Relaxed structures: Mg4Zn11CdSe16

A second Cd atom was put on Zn sites at different distances from the first, in Cd-doped MgZn3Se4. All runs used one cell of 32 atoms, in which the atoms and the lattice relaxed.

Mg4Zn11CdSe16 (I-4m2), relaxed in HSE06:
{"group": "I-4m2", "cell": {"a": 8.187, "c": 23.194}, "sites": [["Cd", "2b", 0, 0, 0.5], ["Mg", "4e", 0, 0, 0.2527], ["Mg", "4f", 0, 0.5, 0.0001], ["Se", "8i", 0, 0.2425, 0.0639], ["Se", "8i", 0, 0.2537, 0.8118], ["Se", "8i", 0, 0.2555, 0.5683], ["Se", "8i", 0, 0.2594, 0.3146], ["Zn", "2a", 0, 0, 0], ["Zn", "2c", 0, 0.5, 0.25], ["Zn", "2d", 0, 0.5, 0.75], ["Zn", "16j", 0.2466, 0.2469, 0.1264]]}

Mg4Zn11CdSe16 (I-4m2), relaxed in PBEsol:
{"group": "I-4m2", "cell": {"a": 8.109, "c": 22.978}, "sites": [["Cd", "2b", 0, 0, 0.5], ["Mg", "4e", 0, 0, 0.2531], ["Mg", "4f", 0, 0.5, 0.0003], ["Se", "8i", 0, 0.2405, 0.0643], ["Se", "8i", 0, 0.2546, 0.569], ["Se", "8i", 0, 0.255, 0.812], ["Se", "8i", 0, 0.2616, 0.3151], ["Zn", "2a", 0, 0, 0], ["Zn", "2c", 0, 0.5, 0.25], ["Zn", "2d", 0, 0.5, 0.75], ["Zn", "16j", 0.2463, 0.2466, 0.1265]]}

Mg4Zn11CdSe16 (I-4m2), relaxed in r2SCAN:
{"group": "I-4m2", "cell": {"a": 8.148, "c": 23.093}, "sites": [["Cd", "2b", 0, 0, 0.5], ["Mg", "4e", 0, 0, 0.253], ["Mg", "4f", 0, 0.5, 0.0001], ["Se", "8i", 0, 0.2417, 0.0641], ["Se", "8i", 0, 0.254, 0.8118], ["Se", "8i", 0, 0.2557, 0.5688], ["Se", "8i", 0, 0.2604, 0.3148], ["Zn", "2a", 0, 0, 0], ["Zn", "2c", 0, 0.5, 0.25], ["Zn", "2d", 0, 0.5, 0.75], ["Zn", "16j", 0.2463, 0.2466, 0.1265]]}

Mg4Zn11CdSe16 (I-4m2), relaxed in r2SCAN+D4:
{"group": "I-4m2", "cell": {"a": 8.118, "c": 23.01}, "sites": [["Cd", "2b", 0, 0, 0.5], ["Mg", "4e", 0, 0, 0.2531], ["Mg", "4f", 0, 0.5, 0.0002], ["Se", "8i", 0, 0.2417, 0.0641], ["Se", "8i", 0, 0.2539, 0.8117], ["Se", "8i", 0, 0.2558, 0.5688], ["Se", "8i", 0, 0.2604, 0.3148], ["Zn", "2a", 0, 0, 0], ["Zn", "2c", 0, 0.5, 0.25], ["Zn", "2d", 0, 0.5, 0.75], ["Zn", "16j", 0.2462, 0.2466, 0.1266]]}

Mg2Zn5CdSe8 (P1), close pair, relaxed in HSE06:
32
Lattice="5.818 -5.8218 0.0016 -5.8182 -5.822 -0.0014 -0.003 5.8221 -11.6354" pbc="T T T"
Mg 5.781 -0.005 -11.599
Se -1.413 -1.549 -10.295
Se 1.435 -4.242 -10.231
Se 1.472 1.475 -10.191
Se 4.305 -1.512 -10.127
Zn -0.002 -2.87 -8.767
Cd -2.871 0.007 -8.758
Zn 2.87 0 -8.759
Zn -0.004 2.872 -8.754
Se -1.487 -4.332 -7.414
Se -4.403 -1.56 -7.31
Se 1.407 -1.409 -7.311
Se -1.343 1.487 -7.204
Cd -0.041 -5.814 -5.791
Mg -2.904 -2.947 -5.787
Mg 2.902 -2.871 -5.79
Zn 0.035 -0.001 -5.788
Se -4.389 -4.429 -4.288
Se -1.399 -1.423 -4.344
Se -1.5 -7.296 -4.187
Se 1.474 -4.325 -4.243
Zn 0.002 -8.772 -2.875
Zn 2.946 -5.824 -2.927
Zn -0.001 -2.873 -2.875
Zn -2.945 -5.822 -2.826
Se 1.523 -7.316 -1.544
Se 4.326 -4.365 -1.48
Se -1.5 -4.301 -1.488
Se 1.467 -1.49 -1.425
Mg 0.032 -5.818 -0.089
Zn 2.911 -8.695 -0.029
Zn 2.904 -2.95 -0.029

Mg2Zn5CdSe8 (P1), close pair, relaxed in PBEsol:
32
Lattice="5.7636 -5.7681 0.0019 -5.7639 -5.7684 -0.0015 -0.0032 5.7686 -11.5243" pbc="T T T"
Mg 5.724 -0.006 -11.478
Se -1.406 -1.547 -10.199
Se 1.43 -4.186 -10.127
Se 1.466 1.469 -10.088
Se 4.252 -1.511 -10.017
Zn -0.002 -2.838 -8.684
Cd -2.841 0.008 -8.675
Zn 2.84 0 -8.678
Zn -0.005 2.841 -8.675
Se -1.468 -4.297 -7.361
Se 1.382 -1.383 -7.253
Se -4.372 -1.544 -7.249
Se -1.316 1.467 -7.138
Cd -0.046 -5.759 -5.735
Mg -2.875 -2.923 -5.727
Mg 2.873 -2.84 -5.739
Zn 0.038 -0.002 -5.731
Se -1.373 -1.399 -4.295
Se -4.357 -4.4 -4.235
Se 1.453 -4.29 -4.19
Se -1.481 -7.223 -4.129
Zn 2.921 -5.771 -2.902
Zn 0.003 -8.695 -2.845
Zn -2.92 -5.768 -2.791
Zn -0.002 -2.844 -2.846
Se 1.522 -7.259 -1.544
Se 4.277 -4.319 -1.472
Se -1.497 -4.247 -1.483
Se 1.46 -1.486 -1.412
Mg 0.033 -5.763 -0.099
Zn 2.885 -8.61 -0.03
Zn 2.875 -2.928 -0.03

Mg2Zn5CdSe8 (P1), close pair, relaxed in r2SCAN:
32
Lattice="5.7923 -5.7973 0.0021 -5.7926 -5.7976 -0.0019 -0.0038 5.7976 -11.5846" pbc="T T T"
Mg 5.752 -0.006 -11.542
Se -1.407 -1.55 -10.259
Se 1.428 -4.213 -10.188
Se 4.28 -1.512 -10.076
Se 1.466 1.47 -10.146
Zn -0.003 -2.853 -8.732
Cd -2.855 0.009 -8.721
Zn 2.854 0 -8.724
Zn -0.006 2.856 -8.719
Se -1.482 -4.312 -7.395
Se -4.389 -1.559 -7.283
Se 1.395 -1.397 -7.284
Se -1.328 1.482 -7.167
Cd -0.045 -5.788 -5.764
Mg -2.891 -2.938 -5.76
Mg 2.888 -2.855 -5.763
Zn 0.037 -0.001 -5.76
Se -4.372 -4.417 -4.263
Se -1.388 -1.413 -4.323
Se -1.495 -7.265 -4.154
Se 1.467 -4.305 -4.215
Zn 0.002 -8.74 -2.859
Zn 2.936 -5.8 -2.916
Zn -0.002 -2.858 -2.86
Zn -2.934 -5.798 -2.806
Se 1.523 -7.289 -1.546
Se -1.498 -4.276 -1.485
Se 4.303 -4.347 -1.476
Se 1.462 -1.487 -1.416
Mg 0.033 -5.794 -0.097
Zn 2.899 -8.654 -0.031
Zn 2.89 -2.942 -0.031

Mg2Zn5CdSe8 (P1), close pair, relaxed in r2SCAN+D4:
32
Lattice="5.7708 -5.7759 0.0021 -5.7712 -5.7762 -0.0019 -0.0039 5.7763 -11.542" pbc="T T T"
Mg 5.73 -0.006 -11.497
Se 1.423 -4.196 -10.151
Se -1.401 -1.544 -10.224
Se 1.46 1.464 -10.11
Se 4.264 -1.507 -10.038
Zn -0.003 -2.841 -8.7
Cd -2.843 0.01 -8.689
Zn 2.843 0 -8.692
Zn -0.006 2.844 -8.688
Se -1.477 -4.295 -7.369
Se -4.372 -1.555 -7.256
Se 1.39 -1.392 -7.257
Se -1.323 1.478 -7.139
Cd -0.046 -5.766 -5.743
Mg -2.88 -2.928 -5.738
Mg 2.877 -2.843 -5.743
Zn 0.038 -0.001 -5.739
Se -1.382 -1.409 -4.309
Se -4.355 -4.401 -4.247
Se 1.462 -4.288 -4.199
Se -1.49 -7.239 -4.137
Zn 2.925 -5.779 -2.907
Zn 0.003 -8.708 -2.848
Zn -2.924 -5.776 -2.793
Zn -0.002 -2.847 -2.849
Se 1.518 -7.262 -1.542
Se -1.492 -4.26 -1.48
Se 4.288 -4.333 -1.47
Se 1.455 -1.482 -1.408
Mg 0.034 -5.772 -0.099
Zn 2.888 -8.621 -0.031
Zn 2.879 -2.932 -0.031

Mg2Zn5CdSe8 (P-42m), middle pair, relaxed in HSE06:
{"group": "P-42m", "cell": {"a": 5.808, "c": 11.686}, "sites": [["Cd", "1c", 0, 0, 0.5], ["Mg", "1a", 0, 0, 0], ["Mg", "1b", 0.5, 0.5, 0.5], ["Se", "4n", 0.255, 0.255, 0.6365], ["Se", "4n", 0.256, 0.256, 0.1249], ["Zn", "1d", 0.5, 0.5, 0], ["Zn", "4m", 0, 0.5, 0.2444]]}

Mg2Zn5CdSe8 (P-42m), middle pair, relaxed in PBEsol:
{"group": "P-42m", "cell": {"a": 5.751, "c": 11.591}, "sites": [["Cd", "1c", 0, 0, 0.5], ["Mg", "1a", 0, 0, 0], ["Mg", "1b", 0.5, 0.5, 0.5], ["Se", "4n", 0.2538, 0.2538, 0.6378], ["Se", "4n", 0.2578, 0.2578, 0.1255], ["Zn", "1d", 0.5, 0.5, 0], ["Zn", "4m", 0, 0.5, 0.244]]}

Mg2Zn5CdSe8 (P-42m), middle pair, relaxed in r2SCAN:
{"group": "P-42m", "cell": {"a": 5.781, "c": 11.646}, "sites": [["Cd", "1c", 0, 0, 0.5], ["Mg", "1a", 0, 0, 0], ["Mg", "1b", 0.5, 0.5, 0.5], ["Se", "4n", 0.2551, 0.2551, 0.6374], ["Se", "4n", 0.2567, 0.2567, 0.125], ["Zn", "1d", 0.5, 0.5, 0], ["Zn", "4m", 0, 0.5, 0.2439]]}

Mg2Zn5CdSe8 (P-42m), middle pair, relaxed in r2SCAN+D4:
{"group": "P-42m", "cell": {"a": 5.759, "c": 11.606}, "sites": [["Cd", "1c", 0, 0, 0.5], ["Mg", "1a", 0, 0, 0], ["Mg", "1b", 0.5, 0.5, 0.5], ["Se", "4n", 0.2552, 0.2552, 0.6375], ["Se", "4n", 0.2566, 0.2566, 0.1249], ["Zn", "1d", 0.5, 0.5, 0], ["Zn", "4m", 0, 0.5, 0.2439]]}

Mg2Zn5CdSe8 (I-4m2), far pair, relaxed in HSE06:
{"group": "I-4m2", "cell": {"a": 8.217, "c": 23.345}, "sites": [["Cd", "2b", 0, 0, 0.5], ["Cd", "2c", 0, 0.5, 0.25], ["Mg", "4e", 0, 0, 0.2525], ["Mg", "4f", 0, 0.5, 0.0029], ["Se", "8i", 0, 0.2401, 0.0646], ["Se", "8i", 0, 0.2469, 0.319], ["Se", "8i", 0, 0.2543, 0.8119], ["Se", "8i", 0, 0.2591, 0.566], ["Zn", "2a", 0, 0, 0], ["Zn", "2d", 0, 0.5, 0.75], ["Zn", "16j", 0.2435, 0.2499, 0.875]]}

Mg2Zn5CdSe8 (I-4m2), far pair, relaxed in PBEsol:
{"group": "I-4m2", "cell": {"a": 8.136, "c": 23.148}, "sites": [["Cd", "2b", 0, 0, 0.5], ["Cd", "2c", 0, 0.5, 0.25], ["Mg", "4e", 0, 0, 0.2527], ["Mg", "4f", 0, 0.5, 0.0035], ["Se", "8i", 0, 0.2378, 0.0651], ["Se", "8i", 0, 0.2483, 0.3198], ["Se", "8i", 0, 0.2558, 0.8121], ["Se", "8i", 0, 0.2586, 0.5664], ["Zn", "2a", 0, 0, 0], ["Zn", "2d", 0, 0.5, 0.75], ["Zn", "16j", 0.2429, 0.2498, 0.875]]}

Mg2Zn5CdSe8 (I-4m2), far pair, relaxed in r2SCAN:
{"group": "I-4m2", "cell": {"a": 8.179, "c": 23.256}, "sites": [["Cd", "2b", 0, 0, 0.5], ["Cd", "2c", 0, 0.5, 0.25], ["Mg", "4e", 0, 0, 0.2528], ["Mg", "4f", 0, 0.5, 0.0032], ["Se", "8i", 0, 0.2391, 0.0648], ["Se", "8i", 0, 0.247, 0.3196], ["Se", "8i", 0, 0.2547, 0.8119], ["Se", "8i", 0, 0.2597, 0.5663], ["Zn", "2a", 0, 0, 0], ["Zn", "2d", 0, 0.5, 0.75], ["Zn", "16j", 0.2429, 0.2498, 0.8751]]}

Mg2Zn5CdSe8 (I-4m2), far pair, relaxed in r2SCAN+D4:
{"group": "I-4m2", "cell": {"a": 8.149, "c": 23.174}, "sites": [["Cd", "2b", 0, 0, 0.5], ["Cd", "2c", 0, 0.5, 0.25], ["Mg", "4e", 0, 0, 0.2528], ["Mg", "4f", 0, 0.5, 0.0034], ["Se", "8i", 0, 0.239, 0.0648], ["Se", "8i", 0, 0.2469, 0.3197], ["Se", "8i", 0, 0.2546, 0.8118], ["Se", "8i", 0, 0.2599, 0.5663], ["Zn", "2a", 0, 0, 0], ["Zn", "2d", 0, 0.5, 0.75], ["Zn", "16j", 0.2428, 0.2498, 0.8751]]}
